Relaxed structures: Ru5Ni3

The amount of Ag in Ru5Ni3 was varied, by putting it in place of one Ru atom (site 2 of 3) in cells of 32 and 8 atoms. In each cell the atoms and the lattice relaxed.

Ru5Ni3 (P-6m2), relaxed in HSE06 (our DFT code):
{"group": "P-6m2", "cell": {"a": 2.65, "c": 16.275}, "sites": [["Ni", "1c", "1/3", "2/3", 0], ["Ni", "2g", 0, 0, 0.378], ["Ru", "1d", "1/3", "2/3", 0.5], ["Ru", "2g", 0, 0, 0.1254], ["Ru", "2h", "1/3", "2/3", 0.2505]]}

Ru5Ni3 (P-6m2), relaxed in vdW-DF-cx (SIESTA):
{"group": "P-6m2", "cell": {"a": 2.658, "c": 16.412}, "sites": [["Ni", "1c", "1/3", "2/3", 0], ["Ni", "2g", 0, 0, 0.3775], ["Ru", "1d", "1/3", "2/3", 0.5], ["Ru", "2g", 0, 0, 0.1249], ["Ru", "2h", "1/3", "2/3", 0.2516]]}

Ag substituting for Ru (site 2 of 3) in Ru5Ni3 (P-6m2), 5% Ag, relaxed in r2SCAN (our DFT code):
{"group": "P3m1", "cell": {"a": 5.327, "c": 16.464}, "sites": [["Ag", "1a", 0, 0, 0.8823], ["Ni", "1a", 0, 0, 0.377], ["Ni", "1a", 0, 0, 0.6224], ["Ni", "1c", "2/3", "1/3", 0.9973], ["Ni", "3d", 0.1731, 0.3462, 0.0043], ["Ni", "3d", 0.5007, 0.0014, 0.378], ["Ni", "3d", 0.5014, 0.0028, 0.6207], ["Ru", "1a", 0, 0, 0.1255], ["Ru", "1c", "2/3", "1/3", 0.2521], ["Ru", "1c", "2/3", "1/3", 0.5002], ["Ru", "1c", "2/3", "1/3", 0.7493], ["Ru", "3d", 0.0035, 0.5018, 0.8732], ["Ru", "3d", 0.1652, 0.3304, 0.4989], ["Ru", "3d", 0.1666, 0.3331, 0.2522], ["Ru", "3d", 0.1676, 0.3353, 0.7441], ["Ru", "3d", 0.502, 0.0039, 0.1265]]}

Ag substituting for Ru (site 2 of 3) in Ru5Ni3 (P-6m2), 5% Ag, relaxed in PBEsol (our DFT code):
{"group": "P3m1", "cell": {"a": 5.3, "c": 16.433}, "sites": [["Ag", "1a", 0, 0, 0.8815], ["Ni", "1a", 0, 0, 0.3769], ["Ni", "1a", 0, 0, 0.6225], ["Ni", "1c", "2/3", "1/3", 0.9978], ["Ni", "3d", 0.1725, 0.3451, 0.0039], ["Ni", "3d", 0.5006, 0.0013, 0.3778], ["Ni", "3d", 0.5014, 0.0027, 0.621], ["Ru", "1a", 0, 0, 0.1255], ["Ru", "1c", "2/3", "1/3", 0.252], ["Ru", "1c", "2/3", "1/3", 0.5], ["Ru", "1c", "2/3", "1/3", 0.7493], ["Ru", "3d", 0.0029, 0.5014, 0.8734], ["Ru", "3d", 0.1655, 0.3309, 0.499], ["Ru", "3d", 0.1666, 0.3332, 0.2521], ["Ru", "3d", 0.1679, 0.3357, 0.7444], ["Ru", "3d", 0.5017, 0.0034, 0.1265]]}

Ag substituting for Ru (site 2 of 3) in Ru5Ni3 (P-6m2), 5% Ag, relaxed in HSE06 (our DFT code):
{"group": "P3m1", "cell": {"a": 5.306, "c": 16.373}, "sites": [["Ag", "1a", 0, 0, 0.8827], ["Ni", "1a", 0, 0, 0.3767], ["Ni", "1a", 0, 0, 0.6229], ["Ni", "1c", "2/3", "1/3", 0.9962], ["Ni", "3d", 0.1718, 0.3435, 0.0058], ["Ni", "3d", 0.5007, 0.0013, 0.3784], ["Ni", "3d", 0.5008, 0.0015, 0.6201], ["Ru", "1a", 0, 0, 0.126], ["Ru", "1c", "2/3", "1/3", 0.2509], ["Ru", "1c", "2/3", "1/3", 0.5013], ["Ru", "1c", "2/3", "1/3", 0.7503], ["Ru", "3d", 0.0057, 0.5029, 0.8721], ["Ru", "3d", 0.1635, 0.327, 0.4983], ["Ru", "3d", 0.166, 0.332, 0.2515], ["Ru", "3d", 0.1674, 0.3349, 0.7445], ["Ru", "3d", 0.502, 0.0041, 0.1269]]}

Ag substituting for Ru (site 2 of 3) in Ru5Ni3 (P-6m2), 20% Ag, relaxed in r2SCAN (our DFT code):
8
Lattice="2.6649 0 0 -1.3325 2.3079 0 0 0 16.8643" pbc="T T T"
Ni 0 1.539 0.221
Ru 0 0 2.22
Ru 0 1.539 4.295
Ni 0 0 6.355
Ru 0 1.539 8.36
Ni 0 0 10.379
Ru 0 1.539 12.365
Ag 0 0 14.83

Ag substituting for Ru (site 2 of 3) in Ru5Ni3 (P-6m2), 20% Ag, relaxed in PBEsol (our DFT code):
8
Lattice="2.6512 0 0 -1.3256 2.296 0 0 0 16.7966" pbc="T T T"
Ni 0 1.531 0.201
Ru 0 0 2.202
Ru 0 1.531 4.272
Ni 0 0 6.329
Ru 0 1.531 8.333
Ni 0 0 10.35
Ru 0 1.531 12.338
Ag 0 0 14.763

Ag substituting for Ru (site 2 of 3) in Ru5Ni3 (P-6m2), 20% Ag, relaxed in HSE06 (our DFT code):
8
Lattice="2.6598 0 0 -1.3299 2.3035 0 0 0 16.7749" pbc="T T T"
Ni 0 1.536 0.253
Ru 0 0 2.219
Ru 0 1.536 4.261
Ni 0 0 6.315
Ru 0 1.536 8.314
Ni 0 0 10.316
Ru 0 1.536 12.284
Ag 0 0 14.75

Ag substituting for Ru (site 2 of 3) in Ru5Ni3 (P-6m2), 20% Ag, relaxed in vdW-DF-cx (SIESTA):
8
Lattice="2.6643 0 0 -1.3322 2.3074 0 0 0 16.8545" pbc="T T T"
Ni 0 1.538 0.208
Ru 0 0 2.213
Ru 0 1.538 4.292
Ni 0 0 6.351
Ru 0 1.538 8.361
Ni 0 0 10.381
Ru 0 1.538 12.374
Ag 0 0 14.81
